Relaxed structures: LaRuZn

The outermost plane of La on both faces of a (10-10) film of LaRuZn was replaced by Y, Pr or Nd. The film has 18 atoms in its cell. They relaxed, at the in-plane lattice that an earlier step gave it.

A (10-10) film of LaRuZn, about 12 Å thick (on the ordered crystal's own axes), relaxed in PBEsol:
18
Lattice="6.9338 0 0 0 4.1849 0 0 0 24.0293" pbc="T T F"
La 1.746 0 6.53
Ru 0.233 2.092 7.081
Zn 4.436 2.092 7.537
Ru 3.551 0 8.784
La 6.249 0 9.014
Zn 1.887 2.092 9.022
Zn 4.2 2.092 10.357
Ru 6.915 2.092 11.087
La 1.985 0 11.508
La 5.452 0 12.522
Ru 3.448 2.092 12.943
Zn 0.733 2.092 13.672
La 2.782 0 15.015
Zn 5.354 2.092 15.007
Ru 0.084 0 15.245
Zn 0.969 2.092 16.493
Ru 3.7 2.092 16.949
La 5.213 0 17.499

A (10-10) film of LaRuZn, about 12 Å thick (on the ordered crystal's own axes), relaxed in r2SCAN:
18
Lattice="6.9338 0 0 0 4.1849 0 0 0 24.0293" pbc="T T F"
La 1.683 0 6.348
Ru 0.257 2.092 6.903
Zn 4.443 2.092 7.391
Ru 3.613 0 8.692
La 6.215 0 8.945
Zn 1.906 2.092 8.89
Zn 4.2 2.092 10.309
Ru 6.907 2.092 11.117
La 1.977 0 11.47
La 5.444 0 12.559
Ru 3.44 2.092 12.912
Zn 0.734 2.092 13.72
La 2.748 0 15.084
Zn 5.373 2.092 15.14
Ru 0.146 0 15.337
Zn 0.976 2.092 16.638
Ru 3.724 2.092 17.127
La 5.15 0 17.682

A (10-10) film of LaRuZn, about 12 Å thick (on the ordered crystal's own axes), with Y for the outermost La, relaxed in PBEsol:
18
Lattice="6.9338 0 0 0 4.1849 0 0 0 23.9691" pbc="T T F"
Y 1.911 0 6.683
Ru 0.106 2.092 7.243
Zn 4.337 2.092 7.608
Ru 3.482 0 8.84
La 6.334 0 8.926
Zn 1.894 2.092 9.015
Zn 4.21 2.092 10.37
Ru 0.005 2.092 11.004
La 1.99 0 11.511
La 5.456 0 12.458
Ru 3.472 2.092 12.965
Zn 0.743 2.092 13.599
La 2.867 0 15.043
Zn 5.36 2.092 14.955
Ru 0.015 0 15.129
Zn 0.87 2.092 16.362
Ru 3.573 2.092 16.726
Y 5.377 0 17.286

A (10-10) film of LaRuZn, about 12 Å thick (on the ordered crystal's own axes), with Y for the outermost La, relaxed in r2SCAN:
18
Lattice="6.9338 0 0 0 4.1849 0 0 0 23.9691" pbc="T T F"
Y 1.917 0 6.546
Ru 0.115 2.092 7.087
Zn 4.321 2.092 7.477
Ru 3.517 0 8.724
La 6.333 0 8.84
Zn 1.884 2.092 8.911
Zn 4.21 2.092 10.297
Ru 6.913 2.092 11.057
La 1.991 0 11.485
La 5.458 0 12.484
Ru 3.446 2.092 12.912
Zn 0.743 2.092 13.672
La 2.866 0 15.129
Zn 5.351 2.092 15.058
Ru 0.05 0 15.245
Zn 0.855 2.092 16.492
Ru 3.582 2.092 16.882
Y 5.384 0 17.423

A (10-10) film of LaRuZn, about 12 Å thick (on the ordered crystal's own axes), with Pr for the outermost La, spin-polarized, relaxed in PBEsol:
18
Lattice="6.9338 0 0 0 4.1849 0 0 0 23.9691" pbc="T T F"
Pr 1.842 0 6.787
Ru 0.416 2.092 6.945
Zn 4.596 2.092 7.418
Ru 3.385 0 8.45
La 6.312 0 8.988
Zn 1.809 2.092 9.117
Zn 4.145 2.092 10.234
Ru 6.799 2.092 11.103
La 1.897 0 11.532
La 5.364 0 12.437
Ru 3.332 2.092 12.866
Zn 0.679 2.092 13.735
Zn 5.276 2.092 14.852
La 2.845 0 14.981
Ru 6.852 0 15.519
Zn 1.129 2.092 16.552
Ru 3.883 2.092 17.024
Pr 5.309 0 17.183

A (10-10) film of LaRuZn, about 12 Å thick (on the ordered crystal's own axes), with Nd for the outermost La, spin-polarized, relaxed in PBEsol:
18
Lattice="6.9338 0 0 0 4.1849 0 0 0 23.9691" pbc="T T F"
Nd 1.971 0 6.692
Ru 0.158 2.092 7.187
Zn 4.44 2.092 7.582
Ru 3.404 0 8.689
La 6.375 0 8.934
Zn 1.845 2.092 9.077
Zn 4.181 2.092 10.29
Ru 6.871 2.092 11.081
La 1.958 0 11.542
La 5.424 0 12.427
Ru 3.404 2.092 12.888
Zn 0.714 2.092 13.679
Zn 5.312 2.092 14.892
La 2.908 0 15.035
Ru 6.871 0 15.28
Zn 0.973 2.092 16.387
Ru 3.625 2.092 16.782
Nd 5.438 0 17.277

A (10-10) film of LaRuZn, about 12 Å thick (on the ordered crystal's own axes), with Nd for the outermost La, spin-polarized, relaxed in r2SCAN:
18
Lattice="6.9338 0 0 0 4.1849 0 0 0 23.9691" pbc="T T F"
Nd 1.923 0 6.488
Ru 0.147 2.092 7.055
Zn 4.404 2.092 7.475
Ru 3.463 0 8.632
La 6.355 0 8.867
Zn 1.867 2.092 8.942
Zn 4.194 2.092 10.246
Ru 6.869 2.092 11.104
La 1.979 0 11.489
La 5.446 0 12.481
Ru 3.402 2.092 12.866
Zn 0.727 2.092 13.723
Zn 5.334 2.092 15.027
La 2.888 0 15.102
Ru 6.93 0 15.337
Zn 0.937 2.092 16.494
Ru 3.614 2.092 16.915
Nd 5.39 0 17.481
